Relaxed structures: Ru

The crystal structure of Ru was changed from hcp to Fmm2, fcc or bcc. The composition was held, and the atoms and the lattice relaxed within each structure's symmetry.

Ru (P63/mmc), relaxed in r2SCAN-L (VASP):
{"group": "P6_3/mmc", "cell": {"a": 2.72, "c": 4.297}, "sites": [["Ru", "2c", "1/3", "2/3", 0.25]]}

Ru (Fmm2), unstable to distortion according to a learned potential, relaxed in r2SCAN (VASP):
{"group": "Fmm2", "cell": {"a": 2.706, "b": 13.015, "c": 4.668}, "sites": [["Ru", "4a", 0, 0, 0.9999], ["Ru", "8c", 0, 0.1612, 0.6748]]}

Ru (Fmm2), unstable to distortion according to a learned potential, relaxed in PBEsol (VASP):
{"group": "Fmm2", "cell": {"a": 2.689, "b": 12.951, "c": 4.639}, "sites": [["Ru", "4a", 0, 0, 0.0001], ["Ru", "8c", 0, 0.1613, 0.6747]]}

Ru (Fmm2), unstable to distortion according to a learned potential, relaxed in LDA (ABINIT):
{"group": "Fmm2", "cell": {"a": 2.675, "b": 12.89, "c": 4.615}, "sites": [["Ru", "4a", 0, 0, 0.0001], ["Ru", "8c", 0, 0.1613, 0.6747]]}

Ru (Fmm2), unstable to distortion according to a learned potential, relaxed in r2SCAN-L (VASP):
{"group": "Fmm2", "cell": {"a": 2.721, "b": 13.089, "c": 4.692}, "sites": [["Ru", "4a", 0, 0, 0.9999], ["Ru", "8c", 0, 0.1613, 0.6748]]}

Ru (Fmm2), unstable to distortion according to a learned potential, relaxed in LAK (VASP):
{"group": "Fmm2", "cell": {"a": 2.743, "b": 13.163, "c": 4.729}, "sites": [["Ru", "4a", 0, 0, 0.9997], ["Ru", "8c", 0, 0.1607, 0.6749]]}

Ru (Fm-3m), relaxed in r2SCAN-L (VASP):
{"group": "Fm-3m", "cell": {"a": 3.81}, "sites": [["Ru", "4a", 0, 0, 0]]}

Ru (Im-3m), unstable to distortion according to a learned potential, relaxed in r2SCAN (VASP):
{"group": "Im-3m", "cell": {"a": 3.036}, "sites": [["Ru", "2a", 0, 0, 0]]}

Ru (Im-3m), unstable to distortion according to a learned potential, relaxed in r2SCAN-L (VASP):
{"group": "Im-3m", "cell": {"a": 3.052}, "sites": [["Ru", "2a", 0, 0, 0]]}

Ru (Im-3m), unstable to distortion according to a learned potential, relaxed in LAK (VASP):
{"group": "Im-3m", "cell": {"a": 3.077}, "sites": [["Ru", "2a", 0, 0, 0]]}
